Relaxed structures: Zn2V2O7

In Zn2V2O7, every Zn atom was replaced by Fe or Ni. Each began in the structure of Zn2V2O7, and the atoms and the lattice relaxed within its symmetry.

Zn2V2O7 (C2/c), relaxed in r2SCAN+rVV10:
{"group": "C2/c", "cell": {"a": 7.309, "b": 8.247, "c": 10.031, "beta": 111.02}, "sites": [["O", "4e", 0, 0.0504, 0.75], ["O", "8f", 0.0969, 0.4784, 0.6389], ["O", "8f", 0.1599, 0.1674, 0.1084], ["O", "8f", 0.2468, 0.1581, 0.6074], ["V", "8f", 0.206, 0.0016, 0.705], ["Zn", "8f", 0.0464, 0.322, 0.481]]}

Zn2V2O7 (C2/c), relaxed in PBEsol0:
{"group": "C2/c", "cell": {"a": 7.486, "b": 8.205, "c": 10.025, "beta": 111.63}, "sites": [["O", "4e", 0, 0.3172, 0.25], ["O", "8f", 0.1119, 0.0982, 0.6047], ["O", "8f", 0.2202, 0.269, 0.8619], ["O", "8f", 0.226, 0.414, 0.6179], ["V", "8f", 0.2398, 0.2571, 0.2928], ["Zn", "8f", 0.1734, 0.0755, 0.9777]]}

Zn2V2O7 (C2/c), relaxed in HSE06:
{"group": "C2/c", "cell": {"a": 7.604, "b": 8.291, "c": 10.119, "beta": 111.78}, "sites": [["O", "4e", 0, 0.3214, 0.25], ["O", "8f", 0.1129, 0.1, 0.6044], ["O", "8f", 0.2249, 0.2675, 0.8622], ["O", "8f", 0.2328, 0.412, 0.6202], ["V", "8f", 0.2367, 0.2587, 0.2923], ["Zn", "8f", 0.1712, 0.0762, 0.9768]]}

Fe2V2O7 (C2/c), spin-polarized, relaxed in HSE06:
{"group": "C2/c", "cell": {"a": 7.656, "b": 8.378, "c": 10.089, "beta": 111.24}, "sites": [["Fe", "8f", 0.0508, 0.3222, 0.4803], ["O", "4e", 0, 0.0771, 0.75], ["O", "8f", 0.1203, 0.4845, 0.6375], ["O", "8f", 0.1352, 0.1606, 0.1212], ["O", "8f", 0.2428, 0.1466, 0.6031], ["V", "8f", 0.1929, 0.0103, 0.7079]]}

Ni2V2O7 (C2/c), spin-polarized, not the ground state, relaxed in PBEsol0:
{"group": "C2/c", "cell": {"a": 7.514, "b": 8.038, "c": 10.059, "beta": 111.54}, "sites": [["Ni", "8f", 0.1739, 0.0738, 0.98], ["O", "4e", 0, 0.3702, 0.25], ["O", "8f", 0.1065, 0.0951, 0.6025], ["O", "8f", 0.2283, 0.1002, 0.3661], ["O", "8f", 0.2422, 0.2539, 0.8702], ["V", "8f", 0.2255, 0.2775, 0.287]]}

Ni2V2O7 (C2/c), held on the lattice of Zn2V2O7, spin-polarized, relaxed in r2SCAN:
{"group": "C2/c", "cell": {"a": 7.469, "b": 8.263, "c": 10.099, "beta": 111.61}, "sites": [["Ni", "8f", 0.1776, 0.074, 0.9812], ["O", "4e", 0, 0.3578, 0.25], ["O", "8f", 0.1051, 0.0938, 0.6017], ["O", "8f", 0.2357, 0.2569, 0.8692], ["O", "8f", 0.2417, 0.0963, 0.3723], ["V", "8f", 0.2316, 0.2717, 0.29]]}

Ni2V2O7 (C2/c), held on the lattice of Zn2V2O7, spin-polarized, relaxed in PBEsol:
{"group": "C2/c", "cell": {"a": 7.528, "b": 8.244, "c": 10.088, "beta": 111.4}, "sites": [["Ni", "8f", 0.1735, 0.0751, 0.9794], ["O", "4e", 0, 0.3582, 0.25], ["O", "8f", 0.1047, 0.0947, 0.6002], ["O", "8f", 0.2332, 0.0945, 0.3705], ["O", "8f", 0.2396, 0.257, 0.8713], ["V", "8f", 0.2294, 0.2716, 0.29]]}

Ni2V2O7 (C2/c), held on the lattice of Zn2V2O7, spin-polarized, relaxed in HSE06:
{"group": "C2/c", "cell": {"a": 7.601, "b": 8.292, "c": 10.119, "beta": 111.79}, "sites": [["Ni", "8f", 0.1732, 0.0747, 0.9792], ["O", "4e", 0, 0.3554, 0.25], ["O", "8f", 0.1094, 0.097, 0.6016], ["O", "8f", 0.2376, 0.0993, 0.3687], ["O", "8f", 0.2397, 0.2547, 0.8686], ["V", "8f", 0.2284, 0.2727, 0.289]]}
